Computed properties of Ti2RuAl3 (P63/mmc)

The starting structure is a calculated one from the Alexandria database (agm002134108).

Method
Our DFT code relaxed the cell in r2SCAN, with our DFT code's soft PAW datasets, plane waves to 500 eV, Gaussian smearing of 0.1 eV. That geometry also served for the hybrid HSE06 (our DFT code) and the hybrid HISS+SOC (our DFT code). A copy was also relaxed with PBEsol (our DFT code).

Computing times, on virtual CPUs of a shared AMD EPYC server
Method | k-points | One run
r2SCAN (our DFT code) | 7×7×4 | 29 s on 1 CPU
r2SCAN (VASP) | 7×7×4 | not given
PBEsol (our DFT code) | 7×7×4 | 16 s on 1 CPU
r2SCAN (our DFT code, second run) | 7×7×4 | 35 s on 1 CPU
HSE06 (our DFT code) | 7×7×4 | 48 s on 6 CPUs
HISS+SOC (our DFT code) | 7×7×4 | 4.7 min on 16 CPUs
One run is the wall time to compute the 12-atom cell from scratch, at fixed geometry with those k-points, plus any analysis of its bands, orbitals and charges, which differs between methods.

HSE06 tends to make a metal's bands too wide and its moments too large, so a GGA is often nearer to measurement. HISS+SOC tends to make a metal's bands too wide and its moments too large, so a GGA is often nearer to measurement. HISS is a doubly range-separated hybrid on PBE, with exact exchange only at middle range. The density of states is a broadened average over interpolated bands, and can be 20% or more from the value at the Fermi level itself.

Structure
data_Ti2RuAl3
_symmetry_space_group_name_H-M 'P63/mmc'
_symmetry_Int_Tables_number 194
_cell_length_a 5.109
_cell_length_b 5.109
_cell_length_c 8.18
_cell_angle_alpha 90
_cell_angle_beta 90
_cell_angle_gamma 120
loop_
_atom_site_label
_atom_site_fract_x
_atom_site_fract_y
_atom_site_fract_z
Al1 0.3356 0.1678 0.25
Ti1 0.3333 0.6667 0.0554
Ru1 0 0 0

Properties
Property | Method and value
Formation energy (eV/atom) | r2SCAN gives −0.553, PBEsol gives −0.472
Volume per atom (Å³) | r2SCAN gives 15.41, PBEsol gives 15.24
Bulk modulus (GPa) | PBEsol gives 148
Density of states within 0.4 eV of E_F (states/eV per atom) | r2SCAN gives 0.82, HSE06 gives 0.58, PBEsol gives 0.94, HISS+SOC gives 0.52
Shear modulus (GPa) | PBEsol gives 93
Debye temperature from elasticity (K) | PBEsol gives 572

It has no band gap in r2SCAN, and the states at the Fermi level are mainly Ti d. It has none in HSE06 or HISS+SOC either. The machine-learned potential MACE-MPA-0 disagrees on the shear modulus, giving 62 GPa.

Stability
At 0 K, PBEsol finds no imaginary vibration at the zone centre, though the machine-learned potential MACE-MPA-0 finds it unstable, with imaginary vibration in a supercell of 48 atoms (down to 39i cm⁻¹).